Relaxed structures: RuNiSi2

In RuNiSi2, every Ru atom was replaced by Mo, Pd or W. Each began in the structure of RuNiSi2, and the atoms and the lattice relaxed within its symmetry.

RuNiSi2 (Cm), relaxed in PBEsol:
{"group": "Cm", "cell": {"a": 8.345, "b": 2.921, "c": 4.066, "beta": 105.47}, "sites": [["Ni", "2a", 0.4999, 0.5, 0.9991], ["Ru", "2a", 0.2291, 0, 0.6058], ["Si", "2a", 0.2366, 0.5, 0.1142], ["Si", "2a", 0.4922, 0, 0.4767]]}

MoNiSi2 (Cm), unstable to distortion according to a learned potential, relaxed in PBEsol:
{"group": "Cm", "cell": {"a": 8.896, "b": 2.895, "c": 4.135, "beta": 108.1}, "sites": [["Mo", "2a", 0.2339, 0, 0.6094], ["Ni", "2a", 0.4982, 0.5, 0.9952], ["Si", "2a", 0.2382, 0.5, 0.114], ["Si", "2a", 0.4876, 0, 0.4772]]}

PdNiSi2 (Cm), relaxed in PBEsol:
{"group": "Cm", "cell": {"a": 8.126, "b": 3.155, "c": 4.129, "beta": 105.04}, "sites": [["Ni", "2a", 0.0041, 0, 0.0084], ["Pd", "2a", 0.2313, 0, 0.6311], ["Si", "2a", 0.232, 0.5, 0.1095], ["Si", "2a", 0.4904, 0, 0.4468]]}

WNiSi2 (Cm), relaxed in PBEsol:
{"group": "Cm", "cell": {"a": 8.917, "b": 2.856, "c": 4.218, "beta": 108.24}, "sites": [["Ni", "2a", 0.4984, 0.5, 0.9987], ["Si", "2a", 0.2375, 0.5, 0.112], ["Si", "2a", 0.4871, 0, 0.4758], ["W", "2a", 0.2348, 0, 0.6093]]}
